Relaxed structures: TiZnBi

Shear strain was applied to TiZnBi between [110] and [001]. The strain is the decrease of the right angle between them, in hundredths of a radian. Indices refer to the conventional cell of the ordered crystal (I4/mmm). On the tetragonal axes of the simpler crystal in which Zn and Bi aren't told apart, [001] is of the type <001> and [110] is of the type <100>. Only the atoms relaxed in the strained cells.

TiZnBi (I4/mmm), relaxed in AM05 (Quantum ESPRESSO):
{"group": "I4/mmm", "cell": {"a": 4.164, "c": 13.724}, "sites": [["Bi", "4e", 0, 0, 0.3434], ["Ti", "4c", 0, 0.5, 0], ["Zn", "4e", 0, 0, 0.1308]]}

TiZnBi (I4/mmm), relaxed in r2SCAN+SOC (our DFT code):
{"group": "I4/mmm", "cell": {"a": 4.215, "c": 13.784}, "sites": [["Bi", "4e", 0, 0, 0.3452], ["Ti", "4c", 0, 0.5, 0], ["Zn", "4e", 0, 0, 0.1311]]}

TiZnBi (I4/mmm), relaxed in HSE06 (our DFT code):
{"group": "I4/mmm", "cell": {"a": 4.204, "c": 13.826}, "sites": [["Bi", "4e", 0, 0, 0.346], ["Ti", "4c", 0, 0.5, 0], ["Zn", "4e", 0, 0, 0.1332]]}

TiZnBi (I4/mmm), +1.8% shear strain between [110] and [001], relaxed in r2SCAN (our DFT code):
{"group": "C2/m", "cell": {"a": 5.952, "b": 5.952, "c": 7.473, "beta": 112.43}, "sites": [["Bi", "4i", 0.1513, 0.5, 0.3101], ["Ti", "4e", 0.25, 0.25, 0], ["Zn", "4i", 0.1272, 0, 0.262]]}

TiZnBi (I4/mmm), +1.8% shear strain between [110] and [001], relaxed in PBEsol (our DFT code):
{"group": "C2/m", "cell": {"a": 5.882, "b": 5.881, "c": 7.422, "beta": 112.31}, "sites": [["Bi", "4i", 0.1524, 0.5, 0.3132], ["Ti", "4e", 0.25, 0.25, 0], ["Zn", "4i", 0.1268, 0, 0.2617]]}

TiZnBi (I4/mmm), +1.8% shear strain between [110] and [001], relaxed in r2SCAN+SOC (our DFT code):
{"group": "C2/m", "cell": {"a": 5.961, "b": 5.961, "c": 7.459, "beta": 112.52}, "sites": [["Bi", "4i", 0.1513, 0.5, 0.3097], ["Ti", "4e", 0.25, 0.25, 0], ["Zn", "4i", 0.1274, 0, 0.2623]]}

TiZnBi (I4/mmm), +1.8% shear strain between [110] and [001], relaxed in HSE06 (our DFT code):
{"group": "C2/m", "cell": {"a": 5.945, "b": 5.945, "c": 7.476, "beta": 112.39}, "sites": [["Bi", "4i", 0.1502, 0.5, 0.3081], ["Ti", "4e", 0.25, 0.25, 0], ["Zn", "4i", 0.1293, 0, 0.2665]]}

TiZnBi (I4/mmm), +3.6% shear strain between [110] and [001], relaxed in r2SCAN (our DFT code):
{"group": "C2/m", "cell": {"a": 5.953, "b": 5.952, "c": 7.424, "beta": 111.56}, "sites": [["Bi", "4i", 0.1476, 0.5, 0.3102], ["Ti", "4e", 0.25, 0.25, 0], ["Zn", "4i", 0.1233, 0, 0.262]]}

TiZnBi (I4/mmm), +3.6% shear strain between [110] and [001], relaxed in PBEsol (our DFT code):
{"group": "C2/m", "cell": {"a": 5.882, "b": 5.881, "c": 7.374, "beta": 111.43}, "sites": [["Bi", "4i", 0.1483, 0.5, 0.3132], ["Ti", "4e", 0.25, 0.25, 0], ["Zn", "4i", 0.1226, 0, 0.2617]]}

TiZnBi (I4/mmm), +3.6% shear strain between [110] and [001], relaxed in r2SCAN+SOC (our DFT code):
{"group": "C2/m", "cell": {"a": 5.962, "b": 5.961, "c": 7.411, "beta": 111.64}, "sites": [["Bi", "4i", 0.1478, 0.5, 0.3097], ["Ti", "4e", 0.25, 0.25, 0], ["Zn", "4i", 0.1237, 0, 0.2623]]}

TiZnBi (I4/mmm), +3.6% shear strain between [110] and [001], relaxed in HSE06 (our DFT code):
{"group": "C2/m", "cell": {"a": 5.946, "b": 5.945, "c": 7.428, "beta": 111.52}, "sites": [["Bi", "4i", 0.1463, 0.5, 0.3081], ["Ti", "4e", 0.25, 0.25, 0], ["Zn", "4i", 0.1253, 0, 0.2665]]}

TiZnBi (I4/mmm), +5.4% shear strain between [110] and [001], relaxed in r2SCAN (our DFT code):
{"group": "C2/m", "cell": {"a": 5.954, "b": 5.952, "c": 7.376, "beta": 110.68}, "sites": [["Bi", "4i", 0.144, 0.5, 0.3102], ["Ti", "4e", 0.25, 0.25, 0], ["Zn", "4i", 0.1195, 0, 0.2619]]}

TiZnBi (I4/mmm), +5.4% shear strain between [110] and [001], relaxed in PBEsol (our DFT code):
{"group": "C2/m", "cell": {"a": 5.884, "b": 5.881, "c": 7.326, "beta": 110.55}, "sites": [["Bi", "4i", 0.1443, 0.5, 0.3133], ["Ti", "4e", 0.25, 0.25, 0], ["Zn", "4i", 0.1185, 0, 0.2617]]}

TiZnBi (I4/mmm), +5.4% shear strain between [110] and [001], relaxed in AM05 (Quantum ESPRESSO):
{"group": "C2/m", "cell": {"a": 5.89, "b": 5.888, "c": 7.322, "beta": 110.59}, "sites": [["Bi", "4i", 0.1443, 0.5, 0.3133], ["Ti", "4e", 0.25, 0.25, 0], ["Zn", "4i", 0.1187, 0, 0.2617]]}

TiZnBi (I4/mmm), +5.4% shear strain between [110] and [001], relaxed in r2SCAN+SOC (our DFT code):
{"group": "C2/m", "cell": {"a": 5.963, "b": 5.961, "c": 7.362, "beta": 110.76}, "sites": [["Bi", "4i", 0.1443, 0.5, 0.3097], ["Ti", "4e", 0.25, 0.25, 0], ["Zn", "4i", 0.1199, 0, 0.2622]]}

TiZnBi (I4/mmm), +5.4% shear strain between [110] and [001], relaxed in HSE06 (our DFT code):
{"group": "C2/m", "cell": {"a": 5.947, "b": 5.945, "c": 7.379, "beta": 110.63}, "sites": [["Bi", "4i", 0.1426, 0.5, 0.3082], ["Ti", "4e", 0.25, 0.25, 0], ["Zn", "4i", 0.1215, 0, 0.2666]]}
